Relaxed structures: Ge2Sb4SeTe7

Shear strain was applied to Ge2Sb4SeTe7 between [010] and [001]. The strain is the decrease of the right angle between them, in hundredths of a radian. Indices refer to the conventional cell of the ordered crystal (Pm). On the hexagonal axes of the simpler crystal in which Se and Te aren't told apart, [010] is of the type <11-20>. Only the atoms relaxed in the strained cells.

Ge2Sb4SeTe7 (Pm), relaxed in LDA (SIESTA):
{"group": "Pm", "cell": {"a": 7.313, "b": 4.223, "c": 13.6, "beta": 100.49}, "sites": [["Ge", "1a", 0.5689, 0, 0.7098], ["Ge", "1b", 0.0727, 0.5, 0.7125], ["Sb", "1a", 0.4342, 0, 0.2826], ["Sb", "1a", 0.9907, 0, 0.9948], ["Sb", "1b", 0.5071, 0.5, 0], ["Sb", "1b", 0.9179, 0.5, 0.2755], ["Se", "1a", 0.7118, 0, 0.1337], ["Te", "1a", 0.1324, 0, 0.4031], ["Te", "1a", 0.291, 0, 0.8697], ["Te", "1a", 0.8704, 0, 0.6055], ["Te", "1b", 0.2122, 0.5, 0.1356], ["Te", "1b", 0.3657, 0.5, 0.603], ["Te", "1b", 0.6402, 0.5, 0.4127], ["Te", "1b", 0.7849, 0.5, 0.8615]]}

Ge2Sb4SeTe7 (Pm), +1.12% shear strain between [010] and [001], relaxed in r2SCAN+rVV10 (VASP):
14
Lattice="-0.0073 -1.3023 7.1805 4.2179 0.0243 0.0001 0.0771 14.1509 0.0652" pbc="T T T"
Ge 2.179 10.052 0.573
Te 4.208 5.374 0.935
Te 2.109 1.631 1.527
Te 0.086 12.033 2.17
Te 2.188 8.208 2.695
Sb 4.209 3.364 3.113
Sb 2.106 -0.63 3.651
Ge 0.071 9.358 4.152
Te 2.096 4.856 4.588
Se 4.215 0.969 5.112
Te 2.191 11.275 5.716
Te 0.072 7.56 6.314
Sb 2.097 2.601 6.577
Sb 0.073 12.796 7.189

Ge2Sb4SeTe7 (Pm), +1.12% shear strain between [010] and [001], relaxed in rev-vdW-DF2 (VASP):
14
Lattice="-0.0073 -1.3159 7.2383 4.2491 0.0239 0 0.0777 13.9298 -0.0011" pbc="T T T"
Ge 2.186 9.845 0.523
Te 4.246 5.392 0.943
Te 2.129 1.617 1.536
Te 0.087 11.792 2.118
Te 2.195 7.963 2.653
Sb 4.247 3.354 3.139
Sb 2.123 -0.634 3.68
Ge 0.062 9.143 4.119
Te 2.119 4.856 4.623
Se 4.25 0.947 5.149
Te 2.208 11.03 5.69
Te 0.062 7.321 6.303
Sb 2.12 2.601 6.631
Sb 0.074 12.567 7.173

Ge2Sb4SeTe7 (Pm), +1.12% shear strain between [010] and [001], relaxed in LDA (SIESTA):
14
Lattice="-0.0073 -1.3108 7.2002 4.2223 0.0233 -0.0001 0.0772 13.6036 -0.0506" pbc="T T T"
Ge 2.17 9.61 0.488
Te 4.225 5.331 0.934
Te 2.117 1.578 1.521
Te 0.084 11.45 2.05
Te 2.177 7.738 2.603
Sb 4.224 3.297 3.112
Sb 2.107 -0.653 3.65
Ge 0.06 8.911 4.061
Te 2.111 4.785 4.59
Se 4.225 0.908 5.118
Te 2.191 10.703 5.606
Te 0.058 7.099 6.236
Sb 2.11 2.555 6.595
Sb 0.072 12.233 7.082

Ge2Sb4SeTe7 (Pm), +2.25% shear strain between [010] and [001], relaxed in r2SCAN+rVV10 (VASP):
14
Lattice="-0.0146 -1.3023 7.1805 4.2179 0.0487 0.0002 0.155 14.1509 0.0652" pbc="T T T"
Ge 2.259 10.067 0.579
Te 4.194 5.397 0.93
Te 2.108 1.642 1.525
Te 0.171 12.033 2.171
Te 2.273 8.223 2.701
Sb 4.197 3.387 3.107
Sb 2.101 -0.617 3.65
Ge 0.149 9.359 4.16
Te 2.081 4.865 4.583
Se 4.211 0.992 5.11
Te 2.273 11.288 5.715
Te 0.15 7.563 6.321
Sb 2.081 2.612 6.571
Sb 0.144 12.795 7.188

Ge2Sb4SeTe7 (Pm), +2.25% shear strain between [010] and [001], relaxed in rev-vdW-DF2 (VASP):
14
Lattice="-0.0147 -1.3159 7.2383 4.2491 0.048 0 0.1561 13.9298 -0.0011" pbc="T T T"
Ge 2.251 9.859 0.527
Te 4.243 5.412 0.939
Te 2.133 1.629 1.534
Te 0.172 11.792 2.117
Te 2.268 7.979 2.657
Sb 4.244 3.379 3.134
Sb 2.117 -0.626 3.679
Ge 0.128 9.146 4.123
Te 2.114 4.866 4.62
Se 4.251 0.967 5.151
Te 2.291 11.044 5.691
Te 0.127 7.324 6.308
Sb 2.112 2.608 6.626
Sb 0.148 12.571 7.172

Ge2Sb4SeTe7 (Pm), +2.25% shear strain between [010] and [001], relaxed in LDA (SIESTA):
14
Lattice="-0.0146 -1.3108 7.2002 4.2223 0.0469 -0.0002 0.1551 13.6036 -0.0506" pbc="T T T"
Ge 2.231 9.622 0.49
Te 4.226 5.352 0.931
Te 2.122 1.59 1.521
Te 0.167 11.452 2.05
Te 2.246 7.752 2.605
Sb 4.226 3.319 3.109
Sb 2.101 -0.642 3.65
Ge 0.122 8.912 4.064
Te 2.11 4.795 4.587
Se 4.226 0.931 5.117
Te 2.272 10.717 5.607
Te 0.119 7.1 6.239
Sb 2.108 2.564 6.593
Sb 0.145 12.236 7.082

Ge2Sb4SeTe7 (Pm), +3.38% shear strain between [010] and [001], relaxed in r2SCAN+rVV10 (VASP):
14
Lattice="-0.022 -1.3023 7.1805 4.2179 0.0732 0.0003 0.2328 14.1509 0.0652" pbc="T T T"
Ge 2.334 10.082 0.586
Te 4.181 5.418 0.924
Te 2.107 1.653 1.522
Te 0.257 12.033 2.171
Te 2.356 8.24 2.71
Sb 4.186 3.408 3.101
Sb 2.098 -0.606 3.65
Ge 0.223 9.365 4.167
Te 2.066 4.873 4.577
Se 4.206 1.015 5.108
Te 2.356 11.3 5.716
Te 0.227 7.567 6.328
Sb 2.068 2.62 6.565
Sb 0.216 12.795 7.187

Ge2Sb4SeTe7 (Pm), +3.38% shear strain between [010] and [001], relaxed in rev-vdW-DF2 (VASP):
14
Lattice="-0.0221 -1.3159 7.2383 4.2491 0.0721 0 0.2345 13.9298 -0.0011" pbc="T T T"
Ge 2.321 9.875 0.535
Te 4.235 5.431 0.932
Te 2.135 1.64 1.532
Te 0.258 11.794 2.119
Te 2.347 7.996 2.665
Sb 4.237 3.399 3.127
Sb 2.111 -0.613 3.679
Ge 0.202 9.15 4.131
Te 2.104 4.874 4.613
Se 4.249 0.99 5.148
Te 2.374 11.057 5.693
Te 0.197 7.329 6.316
Sb 2.102 2.616 6.619
Sb 0.221 12.57 7.172

Ge2Sb4SeTe7 (Pm), +3.38% shear strain between [010] and [001], relaxed in LDA (SIESTA):
14
Lattice="-0.022 -1.3108 7.2002 4.2223 0.0704 -0.0003 0.233 13.6036 -0.0506" pbc="T T T"
Ge 2.295 9.637 0.496
Te 4.225 5.37 0.924
Te 2.126 1.6 1.519
Te 0.251 11.454 2.052
Te 2.317 7.769 2.612
Sb 4.224 3.338 3.103
Sb 2.097 -0.629 3.65
Ge 0.187 8.915 4.07
Te 2.108 4.802 4.582
Se 4.226 0.954 5.115
Te 2.353 10.73 5.609
Te 0.182 7.105 6.246
Sb 2.104 2.572 6.586
Sb 0.217 12.234 7.082
